Crystal record: PrFeNi3B (P6/mmm)

The starting structure is that of NdFeCo3B (P6/mmm), with Nd replaced by Pr, and Co replaced by Ni.

VASP relaxed the atoms and the lattice in PBE, with PBE PAW potentials (B, Fe_pv, Ni_pv, Pr_3), a 520 eV cutoff, Gaussian smearing of 0.1 eV and 6×6×2 k-points along the computed cell's own vectors. The spins are collinear and spin–orbit coupling is left out, so no moment has an orbital part. An atom's moment is the part within a sphere round it, so the atoms' moments needn't add up to the cell's. In a test, such moments on V to Ni lay typically 0.2 to 0.4 μB from measured ordered moments. In a test, a search of spin orders like the one below ended with antiparallel spins for three in four known antiferromagnets, and with parallel ones for seven in eight ferromagnets.

Computing times, on virtual CPUs of a shared Intel Xeon server
Method | k-points | Work | Runs | Total CPU time
PBE (VASP) | 6×6×2 | 1 cell of 24 atoms, relaxed | 8 | 4.8 h
A total includes any relaxation, mostly from another method's geometry, and further runs for band edges, spin states, other properties or references, whose cells and meshes can differ.

The 4f electrons of Pr are frozen in the core, as in Pr³⁺, so no computed moment includes theirs. By Hund's rules the free ion has 3.2 μB, from spin and orbit together, and a crystal's field can lower that. The PBE formation energy is against the pure elements, each relaxed by the same method, and has no fitted corrections. In a test on known compounds, such values lay typically 0.05 eV per atom from measured enthalpies, and over 0.18 in one case of ten. It doesn't show whether the crystal is stable against other compounds.

The crystal is hexagonal (P6/mmm). Its 24-atom cell in POSCAR format:
PrFeNi3B
1.0
5.1153 0 0
-2.5576 4.43 0
0 0 13.9975
B Fe Ni Pr
4 4 12 4
Direct
0.3333 0.6667 0.25
0.6667 0.3333 0.25
0.3333 0.6667 0.75
0.6667 0.3333 0.75
0.3333 0.6667 0
0.6667 0.3333 0
0.3333 0.6667 0.5
0.6667 0.3333 0.5
0.5 0 0.3526
0 0.5 0.3526
0.5 0.5 0.3526
0.5 0 0.1474
0 0.5 0.1474
0.5 0.5 0.1474
0.5 0 0.8526
0 0.5 0.8526
0.5 0.5 0.8526
0.5 0 0.6474
0 0.5 0.6474
0.5 0.5 0.6474
0 0 0
0 0 0.25
0 0 0.5
0 0 0.75

Spin moments in μB, without the 4f electrons of Pr, in the same order of atoms:
PBE: 0.00 0.00 0.00 0.00 2.62 2.62 −2.62 −2.62 −0.20 −0.20 −0.20 0.20 0.20 0.20 0.20 0.20 0.20 −0.20 −0.20 −0.20 −0.18 0.00 0.18 0.00

Net spin moment of the 24-atom cell, without the 4f electrons of Pr: PBE gives 0.00 μB
Formation energy: PBE gives −0.304 eV/atom
Volume: PBE gives 13.22 Å³ per atom

In PBE the state given has antiparallel spins that cancel, and no gap or one of under 0.1 eV. Its spins started with sizes of 3 μB on Fe. The cell was doubled to hold this order. The crystal was first relaxed from a start with parallel spins, and two other patterns of signs were then tried at that geometry. The lower lay 34 meV per atom of Fe below the first state, so it was relaxed in its turn and is the one given. The first had parallel spins, with a net moment of 9.97 μB for this cell. An order that wasn't tried may lie lower. The relaxation kept the symmetry of the atoms and their starting spins. Any distortions of under 0.02 Å were then averaged out.